Relaxed structures from a DFT study of interstitial Co in BN (F-43m)

They can include metastable forms and reference structures, such as a clean host or a free molecule. Learned potentials proposed many of the starting structures, and made any amorphous part.

A periodic cell (B64CoN64, charge +1, net moment 2 μB), relaxed in HSE06:
129
Lattice="-7.2194 0 7.2194 0 7.2194 7.2194 -7.2194 7.2194 0" pbc="T T T"
B -7.218 5.416 1.801
N -2.705 2.709 2.583
N -4.555 4.564 2.654
N -6.313 6.322 2.699
N -8.07 8.079 2.654
B -3.737 3.732 3.495
B -8.904 8.897 3.494
B -5.434 5.443 3.61
B -7.192 7.2 3.61
N -4.626 2.724 4.5
Co -2.704 2.711 4.497
N -6.325 4.527 4.506
N -2.707 4.632 4.507
N -8.108 6.31 4.506
N -4.517 6.332 4.506
N -9.91 8.009 4.499
N -6.303 8.117 4.506
N -8.002 9.929 4.508
B -9.021 3.614 5.41
B -5.448 3.631 5.423
B -7.217 5.418 5.414
B -3.62 5.454 5.424
B -9.004 7.188 5.423
B -5.409 7.225 5.414
B -7.18 9.015 5.424
B -10.931 8.925 5.542
B -8.907 10.945 5.525
N -6.324 2.713 6.318
N -8.118 4.516 6.311
N -4.51 4.518 6.312
N -9.921 6.311 6.318
N -6.313 6.322 6.312
N -2.705 6.332 6.319
N -8.117 8.125 6.312
N -4.508 8.127 6.31
N -6.302 9.93 6.319
N -11.77 8.084 6.354
N -9.925 9.929 6.424
N -8.075 11.779 6.355
B -7.218 0.007 7.211
B -5.433 1.817 7.236
B -7.218 3.618 7.214
B -12.627 5.417 7.211
B -9.017 5.417 7.214
B -5.415 5.423 7.219
B -1.807 5.441 7.235
B -10.818 7.202 7.236
B -7.212 7.22 7.219
B -3.609 7.226 7.214
B -5.409 9.026 7.214
B -7.194 10.828 7.235
B -3.622 3.63 7.25
B -9.005 9.013 7.25
N -8.11 2.712 8.105
N -9.923 4.525 8.105
N -6.314 4.518 8.116
N -11.728 6.322 8.114
N -8.117 6.321 8.116
N -4.51 6.322 8.116
N -13.532 8.126 8.114
N -9.922 8.117 8.125
N -6.313 8.125 8.116
N -2.704 8.118 8.104
N -11.736 9.932 8.125
N -8.11 9.93 8.125
N -4.517 9.931 8.104
N -9.924 11.744 8.125
N -6.314 11.737 8.114
N -8.117 13.54 8.114
B -7.193 1.815 8.997
B -9.01 3.625 8.987
B -5.41 3.618 9.021
B -10.82 5.441 8.997
B -7.214 5.421 9.018
B -3.61 5.418 9.021
B -12.627 7.227 9.021
B -9.017 7.224 9.021
B -5.413 7.221 9.017
B -1.806 7.201 8.996
B -10.825 9.029 9.026
B -7.216 9.025 9.021
B -3.618 9.016 8.985
B -9.02 10.833 9.026
B -5.434 10.829 8.996
N -8.119 4.516 9.921
N -9.923 6.331 9.912
N -6.313 6.321 9.919
N -11.728 8.126 9.919
N -8.118 8.126 9.92
N -4.508 8.127 9.921
N -13.522 9.931 9.912
N -9.923 9.931 9.92
N -6.324 9.931 9.911
N -11.728 11.736 9.92
N -8.118 11.736 9.919
N -9.923 13.53 9.911
B -5.41 5.419 10.821
B -9.008 5.452 10.811
B -10.826 7.231 10.824
B -7.216 7.225 10.821
B -12.623 9.028 10.824
B -9.021 9.029 10.824
B -5.445 9.017 10.811
B -14.401 10.846 10.812
B -10.825 10.833 10.824
B -7.223 10.834 10.824
B -9.02 12.631 10.824
B -10.837 14.41 10.811
N -8.11 6.331 11.724
N -9.923 8.127 11.725
N -6.322 8.119 11.724
N -11.727 9.931 11.725
N -8.119 9.931 11.724
N -13.522 11.744 11.724
N -9.923 11.735 11.724
N -11.735 13.532 11.724
B -7.194 5.44 12.623
B -9.02 7.23 12.629
B -5.431 7.204 12.622
B -10.825 9.029 12.629
B -7.222 9.029 12.629
B -12.623 10.834 12.629
B -10.825 12.632 12.629
N -8.118 8.127 13.529
N -9.923 9.931 13.529
N -11.727 11.736 13.529
N -13.532 13.542 13.529
B -9.02 9.028 14.427
B -10.826 10.834 14.427

A periodic cell (B64CoN64, charge +1, net moment 2 μB), relaxed in DD-RSH-CAM:
129
Lattice="-7.2194 0 7.2194 0 7.2194 7.2194 -7.2194 7.2194 0" pbc="T T T"
B -3.599 3.593 0.031
B -5.432 5.426 0.031
B -0.007 1.799 1.798
B -1.81 3.603 1.802
B -3.614 5.411 1.807
B -5.423 7.215 1.802
N -2.712 2.704 2.701
N -4.517 4.508 2.701
N -6.321 6.313 2.701
N -8.127 8.118 2.7
B -3.603 0.031 3.592
B -1.811 1.802 3.601
B -3.614 3.606 3.605
B -0.04 3.593 3.591
B -8.995 5.422 3.592
B -5.419 5.411 3.605
B -1.816 5.411 3.605
B -7.224 7.214 3.601
B -3.614 7.209 3.605
B -5.432 8.985 3.591
N -4.516 2.704 4.505
N -6.321 4.508 4.505
N -2.712 4.508 4.505
N -8.118 6.32 4.504
N -4.517 6.313 4.505
N -9.924 8.127 4.505
N -6.331 8.107 4.505
N -8.137 9.914 4.505
B -5.434 0.032 5.422
B -3.614 1.807 5.41
B -8.993 3.591 5.421
B -5.418 3.606 5.409
B -1.816 3.605 5.41
B -7.218 5.411 5.41
B -3.614 5.41 5.409
B -0.039 5.423 5.424
B -9.009 7.236 5.404
B -5.42 7.209 5.41
B -1.81 7.215 5.413
B -7.247 8.997 5.404
B -3.602 8.986 5.424
B -10.729 5.517 5.547
B -5.54 10.702 5.512
N -6.321 2.704 6.31
N -8.116 4.507 6.318
N -4.516 4.508 6.309
N -6.321 6.312 6.31
N -2.712 6.313 6.31
N -11.738 8.128 6.319
N -8.127 8.117 6.31
N -4.516 8.107 6.319
N -9.932 9.923 6.31
N -8.137 11.729 6.319
N -9.887 6.357 6.354
N -6.365 9.879 6.354
B -5.423 1.802 7.214
B -7.223 3.602 7.214
B -3.614 3.606 7.208
B -9.006 5.404 7.237
B -5.419 5.411 7.208
B -1.811 5.414 7.213
B -10.84 7.239 7.238
B -7.222 7.213 7.211
B -3.611 7.214 7.213
B -0.008 7.219 7.218
B -9.031 9.023 7.211
B -5.413 8.999 7.236
B -1.806 9.017 7.218
B -7.245 10.831 7.235
N -8.126 2.702 8.116
N -9.921 4.507 8.126
N -6.33 4.507 8.105
N -11.737 6.323 8.126
N -8.126 6.314 8.115
N -4.516 6.322 8.104
N -13.542 8.118 8.116
N -9.931 8.119 8.115
N -6.322 8.118 8.114
N -2.71 8.118 8.115
N -11.737 9.915 8.105
N -8.126 9.922 8.114
N -4.515 9.915 8.123
N -9.922 11.729 8.104
N -6.329 11.729 8.124
N -8.127 13.534 8.115
B -5.43 3.595 8.987
B -7.246 5.405 8.998
B -3.602 5.423 8.985
B -9.031 7.213 9.021
B -5.413 7.239 8.996
B -1.807 7.218 9.017
B -10.839 8.999 8.998
B -7.221 9.024 9.021
B -3.611 9.022 9.02
B -9.006 10.831 8.996
B -5.419 10.825 9.025
B -7.222 12.634 9.02
N -11.733 11.73 9.805
N -8.137 4.508 9.912
N -9.931 6.313 9.92
N -6.367 6.359 9.874
N -11.737 8.107 9.912
N -8.126 8.118 9.918
N -4.516 8.129 9.91
N -13.54 9.923 9.921
N -9.885 9.877 9.874
N -6.321 9.924 9.92
N -8.115 11.728 9.91
N -9.932 13.532 9.921
B -5.532 5.54 10.713
B -10.704 10.713 10.711
B -7.247 7.239 10.83
B -9.005 8.997 10.83
B -5.419 9.028 10.824
B -7.217 10.825 10.824
N -8.136 6.322 11.726
N -9.923 8.108 11.726
N -6.331 8.13 11.726
N -11.738 9.806 11.726
N -8.114 9.913 11.726
N -13.657 11.726 11.726
Co -11.736 11.727 11.723
N -9.816 11.717 11.718
N -11.746 13.649 11.719
B -7.223 9.022 12.633
N -8.126 8.118 13.532
N -9.931 9.923 13.53
N -13.541 13.533 13.53
N -11.725 11.739 13.646

A periodic cell (B64CoN64, charge +1, net moment 2 μB), relaxed in DD-RSH-CAM:
129
Lattice="-7.2194 0 7.2194 0 7.2194 7.2194 -7.2194 7.2194 0" pbc="T T T"
B -7.218 5.416 1.802
N -2.705 2.709 2.584
N -4.554 4.563 2.655
N -6.313 6.322 2.699
N -8.072 8.08 2.655
B -3.736 3.732 3.495
B -8.905 8.898 3.494
B -5.434 5.443 3.61
B -7.192 7.2 3.61
N -4.625 2.724 4.5
Co -2.704 2.711 4.498
N -6.325 4.527 4.507
N -2.707 4.632 4.507
N -8.108 6.309 4.506
N -4.517 6.332 4.506
N -9.911 8.009 4.499
N -6.303 8.117 4.506
N -8.003 9.929 4.508
B -9.021 3.614 5.41
B -5.447 3.63 5.422
B -7.217 5.418 5.413
B -3.619 5.454 5.423
B -9.005 7.187 5.422
B -5.409 7.226 5.414
B -7.181 9.016 5.423
B -10.931 8.924 5.541
B -8.908 10.946 5.525
N -6.324 2.714 6.318
N -8.118 4.516 6.31
N -4.509 4.518 6.311
N -9.921 6.311 6.318
N -6.313 6.322 6.312
N -2.705 6.333 6.319
N -8.117 8.125 6.311
N -4.508 8.127 6.31
N -6.302 9.93 6.319
N -11.769 8.085 6.353
N -9.925 9.929 6.423
N -8.076 11.778 6.354
B -7.218 0.007 7.211
B -5.433 1.817 7.236
B -7.218 3.617 7.214
B -12.627 5.417 7.211
B -9.017 5.417 7.214
B -5.415 5.423 7.219
B -1.807 5.441 7.235
B -10.818 7.202 7.236
B -7.212 7.22 7.219
B -3.609 7.226 7.214
B -5.409 9.026 7.214
B -7.194 10.828 7.236
B -3.621 3.629 7.25
B -9.006 9.014 7.25
N -8.11 2.712 8.105
N -9.922 4.524 8.105
N -6.314 4.518 8.116
N -11.728 6.322 8.114
N -8.117 6.321 8.116
N -4.509 6.322 8.116
N -13.532 8.126 8.114
N -9.922 8.118 8.125
N -6.313 8.125 8.116
N -2.704 8.118 8.104
N -11.736 9.932 8.125
N -8.11 9.93 8.124
N -4.517 9.931 8.104
N -9.924 11.744 8.124
N -6.314 11.736 8.114
N -8.117 13.54 8.114
B -7.193 1.815 8.997
B -9.01 3.624 8.987
B -5.41 3.618 9.021
B -10.82 5.441 8.997
B -7.214 5.421 9.018
B -3.609 5.418 9.021
B -12.627 7.227 9.021
B -9.017 7.225 9.021
B -5.413 7.221 9.017
B -1.806 7.2 8.996
B -10.825 9.029 9.026
B -7.216 9.025 9.021
B -3.618 9.017 8.985
B -9.021 10.833 9.026
B -5.434 10.829 8.996
N -8.119 4.516 9.922
N -9.922 6.332 9.912
N -6.313 6.321 9.919
N -11.728 8.126 9.919
N -8.118 8.126 9.92
N -4.508 8.127 9.921
N -13.522 9.931 9.912
N -9.923 9.931 9.92
N -6.324 9.931 9.911
N -11.728 11.736 9.92
N -8.118 11.735 9.919
N -9.923 13.529 9.911
B -5.409 5.418 10.821
B -9.009 5.453 10.812
B -10.826 7.231 10.824
B -7.216 7.225 10.821
B -12.623 9.028 10.824
B -9.021 9.029 10.824
B -5.445 9.018 10.812
B -14.401 10.845 10.812
B -10.825 10.833 10.824
B -7.223 10.834 10.824
B -9.02 12.631 10.824
B -10.836 14.409 10.812
N -8.11 6.332 11.724
N -9.923 8.127 11.724
N -6.322 8.119 11.724
N -11.727 9.931 11.724
N -8.119 9.931 11.724
N -13.522 11.744 11.724
N -9.923 11.735 11.724
N -11.735 13.532 11.724
B -7.194 5.44 12.623
B -9.02 7.231 12.629
B -5.431 7.204 12.622
B -10.825 9.029 12.629
B -7.222 9.029 12.629
B -12.623 10.834 12.629
B -10.825 12.632 12.629
N -8.118 8.127 13.529
N -9.923 9.931 13.528
N -11.727 11.736 13.529
N -13.532 13.541 13.529
B -9.02 9.028 14.427
B -10.826 10.834 14.427

A periodic cell (B64CoN64, charge +2, net moment 1 μB), relaxed in r2SCAN with forces of up to 0.25 eV/Å left:
129
Lattice="-7.2194 0 7.2194 0 7.2194 7.2194 -7.2194 7.2194 0" pbc="T T T"
B -3.628 1.851 1.8
B -5.411 3.617 1.807
B -7.193 5.386 1.834
B -8.892 7.268 1.978
N -2.705 2.717 2.701
N -4.51 4.516 2.701
N -6.314 6.315 2.703
N -8.082 8.164 2.743
B -3.62 0.024 3.645
B -5.406 1.813 3.607
B -1.816 1.83 3.63
B -7.203 3.604 3.616
B -3.61 3.616 3.604
B -0.004 3.613 3.607
B -9.001 5.394 3.646
B -5.409 5.413 3.602
B -7.191 7.211 3.635
N -4.505 2.711 4.506
N -6.306 4.514 4.508
N -2.704 4.517 4.502
N -8.107 6.317 4.52
N -4.518 6.324 4.489
N -9.923 8.131 4.52
N -6.316 8.123 4.508
N -8.122 9.929 4.509
B -5.411 0.009 5.414
B -7.196 1.821 5.399
B -3.61 1.806 5.414
B -9.005 3.627 5.408
B -5.405 3.612 5.406
B -1.816 3.59 5.391
B -10.823 5.421 5.421
B -7.203 5.414 5.419
B -3.628 5.42 5.37
B -9.018 7.22 5.424
B -5.429 7.212 5.387
B -7.221 9.022 5.417
N -2.724 6.388 6.184
N -6.304 2.714 6.308
N -8.107 4.52 6.312
N -4.497 4.52 6.313
N -9.922 6.321 6.316
N -6.301 6.319 6.319
N -11.729 8.124 6.312
N -8.114 8.121 6.316
N -4.561 8.179 6.259
N -9.922 9.917 6.308
N -6.316 9.929 6.314
N -8.084 11.695 6.277
B -3.5 7.534 6.911
B -7.198 0.026 7.195
B -5.41 1.804 7.21
B -8.976 1.871 7.183
B -10.824 3.632 7.213
B -7.209 3.617 7.211
B -12.628 5.422 7.219
B -9.016 5.42 7.217
B -5.425 5.39 7.214
B -10.826 7.222 7.218
B -7.211 7.217 7.221
B -9.017 9.014 7.219
B -5.43 9.053 7.229
B -10.842 10.791 7.195
B -7.191 10.803 7.23
B -8.893 12.463 7.173
N -8.106 2.724 8.114
N -9.921 4.52 8.116
N -6.321 4.499 8.123
N -11.729 6.319 8.117
N -8.113 6.318 8.118
Co -2.788 6.369 8.072
N -13.536 8.124 8.115
N -9.921 8.121 8.117
N -6.3 8.117 8.118
N -2.721 8.26 8.052
N -11.735 9.918 8.118
N -8.107 9.916 8.122
N -4.518 9.95 8.114
N -9.916 11.637 8.11
N -6.315 11.735 8.122
N -8.086 13.533 8.125
N -4.602 6.189 8.244
B -7.2 1.824 9.013
B -9.021 3.624 9.02
B -10.824 5.42 9.021
B -7.221 5.416 9.025
B -12.627 7.219 9.017
B -9.014 7.222 9.02
B -5.424 7.222 9.048
B -10.823 9.016 9.018
B -7.203 9.019 9.025
B -12.657 10.796 9.024
B -9.001 10.791 9.046
B -10.997 12.491 9.15
N -8.119 4.515 9.923
N -9.92 6.322 9.918
N -6.32 6.314 9.938
N -11.731 8.124 9.918
N -8.107 8.125 9.918
N -4.496 8.123 9.917
N -13.54 9.92 9.925
N -9.919 9.92 9.926
N -6.307 9.93 9.923
N -8.116 11.725 9.931
N -11.77 11.655 10.002
N -9.911 13.552 10.015
B -9.02 5.42 10.817
B -10.824 7.225 10.807
B -7.208 7.228 10.822
B -12.632 9.02 10.823
B -9.005 9.03 10.813
B -10.816 10.801 10.857
B -12.657 12.635 10.863
N -8.107 6.325 11.714
N -9.913 8.144 11.7
N -6.304 8.129 11.723
N -11.731 9.927 11.729
N -8.11 9.933 11.724
N -13.541 11.731 11.737
N -9.918 11.731 11.734
N -11.734 13.539 11.737
B -7.2 5.427 12.615
B -8.977 7.256 12.57
B -10.806 9.079 12.58
B -12.631 10.836 12.639
N -8.105 8.138 13.518
N -9.912 9.957 13.511
N -11.731 11.74 13.532
N -13.537 13.542 13.533

A periodic cell (B64CoN64, net moment 1 μB), relaxed in r2SCAN with forces of up to 0.15 eV/Å left:
129
Lattice="-7.2194 0 7.2194 0 7.2194 7.2194 -7.2194 7.2194 0" pbc="T T T"
B -1.786 1.771 0.019
B -1.742 0.037 1.736
B -1.787 3.583 1.817
B -3.596 5.387 1.811
N -2.699 2.685 2.709
N -4.502 4.487 2.707
N -6.293 6.297 2.696
N -8.09 8.126 2.701
B -8.789 5.516 3.363
B -3.602 3.589 3.614
B -5.4 5.393 3.609
B -1.793 5.394 3.615
B -7.183 7.221 3.599
B -3.597 7.196 3.615
B -9.018 9.008 3.605
B -5.408 8.994 3.62
B -7.205 10.812 3.616
B -3.825 0.198 3.715
N -4.512 2.695 4.516
N -6.304 4.49 4.509
N -2.697 4.49 4.512
N -8.076 6.311 4.478
N -4.5 6.293 4.512
N -9.947 8.131 4.524
N -6.303 8.098 4.511
N -8.114 9.904 4.51
B -7.213 1.794 5.424
B -5.406 3.594 5.423
B -7.204 5.383 5.41
B -3.596 5.393 5.418
B -9.033 7.176 5.397
B -5.405 7.192 5.417
B -1.788 7.2 5.423
B -10.831 9.024 5.44
B -7.22 8.992 5.411
B -3.597 8.979 5.442
B -9.014 10.806 5.414
B -5.42 10.792 5.423
B -7.209 12.618 5.423
B -5.469 0.029 5.467
B -8.95 3.508 5.479
B -10.7 5.135 5.659
N -6.296 2.693 6.33
N -8.082 4.48 6.338
N -4.498 4.492 6.318
N -6.307 6.29 6.314
N -2.691 6.295 6.316
N -11.725 8.116 6.341
N -8.128 8.083 6.302
N -4.506 8.088 6.323
N -9.919 9.907 6.317
N -6.322 9.891 6.315
N -8.107 11.705 6.308
N -9.899 6.256 6.353
B -7.187 3.59 7.239
B -8.988 5.376 7.247
B -5.399 5.393 7.223
B -14.412 7.201 7.213
B -10.824 7.188 7.227
B -7.219 7.189 7.212
B -3.591 7.202 7.22
B -12.616 9.015 7.242
B -9.021 8.992 7.214
B -5.413 8.993 7.219
B -10.812 10.803 7.217
B -7.213 10.799 7.215
B -8.992 12.614 7.204
B -5.413 12.608 7.232
B -3.597 10.759 7.263
N -8.097 2.69 8.134
N -9.91 4.476 8.136
N -6.292 4.496 8.134
N -11.718 6.289 8.124
N -8.111 6.29 8.125
N -4.492 6.301 8.115
N -13.513 8.109 8.129
N -9.918 8.096 8.122
N -6.319 8.096 8.108
N -2.688 8.116 8.109
N -11.71 9.915 8.136
N -8.116 9.892 8.113
N -4.509 9.892 8.13
N -9.9 11.684 8.087
N -6.301 11.701 8.114
N -8.063 13.526 8.075
B -10.757 12.619 8.947
B -7.216 5.397 9.022
B -12.613 7.201 9.025
B -9.017 7.196 9.026
B -5.419 7.202 9.01
B -14.41 9.02 9.032
B -10.815 9.003 9.034
B -7.217 8.999 9.02
B -3.599 9.01 9.017
B -12.606 10.821 9.044
B -9.01 10.795 9.017
B -5.406 10.804 9.025
B -7.172 12.611 8.985
N -9.711 13.493 9.67
N -8.109 4.492 9.931
N -9.915 6.293 9.929
N -6.347 6.312 9.896
N -11.716 8.098 9.93
N -8.121 8.104 9.923
N -4.54 8.156 9.882
N -13.512 9.917 9.937
N -9.909 9.899 9.943
N -6.316 9.911 9.92
N -11.709 11.728 9.938
N -8.053 11.67 9.885
B -5.485 5.462 10.832
B -7.228 7.218 10.832
B -9.007 8.999 10.842
B -5.445 9.036 10.831
B -7.2 10.798 10.833
B -10.809 10.719 10.91
Co -10.512 12.878 11.146
N -8.111 6.299 11.733
N -9.913 8.096 11.738
N -6.354 8.148 11.744
N -8.089 9.889 11.741
N -13.528 11.721 11.738
N -11.98 13.743 11.675
N -11.751 9.862 11.751
N -9.956 11.426 11.975
N -8.103 8.102 13.542
N -9.9 9.847 13.593
N -11.766 11.662 13.602
N -13.534 13.519 13.552
